Relaxed structures: Bi2Sb2Se3Te3

Biaxial strain was applied to Bi2Sb2Se3Te3 in the (0001) plane. Positive strain is tensile. The atoms and the rest of the lattice relaxed, so that the only stress is the imposed one.

Bi2Sb2Se3Te3 (R3m), -1% biaxial strain in the (0001) plane, relaxed in PBE+D3(BJ) (VASP):
{"group": "R3m", "cell": {"a": 4.164, "c": 58.93}, "sites": [["Bi", "3a", 0, 0, 0.3037], ["Bi", "3a", 0, 0, 0.8], ["Sb", "3a", 0, 0, 0.1958], ["Sb", "3a", 0, 0, 0.6995], ["Se", "3a", 0, 0, 0.0022], ["Se", "3a", 0, 0, 0.1066], ["Se", "3a", 0, 0, 0.4986], ["Te", "3a", 0, 0, 0.3958], ["Te", "3a", 0, 0, 0.6056], ["Te", "3a", 0, 0, 0.8923]]}

Bi2Sb2Se3Te3 (R3m), +1% biaxial strain in the (0001) plane, relaxed in PBE+D3(BJ) (VASP):
{"group": "R3m", "cell": {"a": 4.248, "c": 57.647}, "sites": [["Bi", "3a", 0, 0, 0.2001], ["Bi", "3a", 0, 0, 0.6963], ["Sb", "3a", 0, 0, 0.3004], ["Sb", "3a", 0, 0, 0.8042], ["Se", "3a", 0, 0, 0.5016], ["Se", "3a", 0, 0, 0.8935], ["Se", "3a", 0, 0, 0.9978], ["Te", "3a", 0, 0, 0.1077], ["Te", "3a", 0, 0, 0.3944], ["Te", "3a", 0, 0, 0.6041]]}

Bi2Sb2Se3Te3 (R3m), +2% biaxial strain in the (0001) plane, relaxed in PBE+D3(BJ) (VASP):
{"group": "R3m", "cell": {"a": 4.29, "c": 56.996}, "sites": [["Bi", "3a", 0, 0, 0.2002], ["Bi", "3a", 0, 0, 0.6963], ["Sb", "3a", 0, 0, 0.3003], ["Sb", "3a", 0, 0, 0.8042], ["Se", "3a", 0, 0, 0.5016], ["Se", "3a", 0, 0, 0.8935], ["Se", "3a", 0, 0, 0.9979], ["Te", "3a", 0, 0, 0.1077], ["Te", "3a", 0, 0, 0.3944], ["Te", "3a", 0, 0, 0.604]]}

Bi2Sb2Se3Te3 (R3m), +2% biaxial strain in the (0001) plane, other dimensions held, relaxed in PBE+D3(BJ) (VASP):
{"group": "R3m", "cell": {"a": 4.29, "c": 58.286}, "sites": [["Bi", "3a", 0, 0, 0.1998], ["Bi", "3a", 0, 0, 0.696], ["Sb", "3a", 0, 0, 0.3008], ["Sb", "3a", 0, 0, 0.8045], ["Se", "3a", 0, 0, 0.5015], ["Se", "3a", 0, 0, 0.8926], ["Se", "3a", 0, 0, 0.9979], ["Te", "3a", 0, 0, 0.1084], ["Te", "3a", 0, 0, 0.3936], ["Te", "3a", 0, 0, 0.6049]]}
